Crystal record: HfZr2TiN4 (Cccm)

This crystal was derived from HfZr2TiN4 (I4/mmm; itself made from TiN by substitution) by rearranging the Ti and Zr atoms into a pattern of space group Cccm.

Method
GPAW relaxed the cell in PBEsol, with GPAW's PBE PAW data sets, plane waves to 850 eV, Gaussian smearing of 0.1 eV. A copy was also relaxed with the machine-learned potential PET-MAD-S 1.6.

Computing times, on virtual CPUs of a shared server
Method | k-points | One run
PBEsol (GPAW) | 6×6×5 | 6.3 min on 8 CPUs
MS2 (GPAW) | 6×6×5 | 17 min on 8 CPUs
PET-MAD-S 1.6 | n/a | under 1 s on 1 CPU
One run is the wall time to compute the 16-atom cell from scratch, at fixed geometry with those k-points, plus any analysis of its bands, orbitals and charges, which differs between methods.

The density of states is a broadened average over interpolated bands, and can be 20% or more from the value at the Fermi level itself. The k-mesh alone can make changes of about 3% in the density of states, so its trend here is hardly resolved.

Structure
The crystal is orthorhombic (Cccm). Its primitive cell in extended XYZ format, in Å:
16
Lattice="-2.2321 -2.2321 -4.4563 -2.2321 -2.2321 4.4563 -4.464 4.464 0" pbc="T T T"
N -6.696 0 0.048
N -2.232 0 -0.048
N -2.186 -2.186 -2.247
N -4.51 -0.046 2.209
N -4.464 -2.232 0.048
N -4.464 2.232 -0.048
N -2.278 -2.278 2.247
N -4.418 0.046 -2.209
Zr -2.232 -2.232 0
Zr -2.232 2.232 0
Zr -4.464 2.232 2.228
Zr -2.232 0 2.228
Ti -2.232 0 -2.228
Ti -4.464 2.232 -2.228
Hf 0 0 0
Hf -4.464 0 0

Properties
Formation energy (eV/atom): PBEsol gives −1.904, PET-MAD-S 1.6 gives −1.940
Volume per atom (Å³): PBEsol gives 11.10, PET-MAD-S 1.6 gives 11.40
Bulk modulus (GPa): PET-MAD-S 1.6 gives 220
Density of states within 0.4 eV of E_F (states/eV per atom): PBEsol gives 0.35

It has no band gap in PBEsol, and the states at the Fermi level are mainly Ti d and Zr d.

Stability
At 0 K, PET-MAD-S 1.6 finds no imaginary vibration at the zone centre.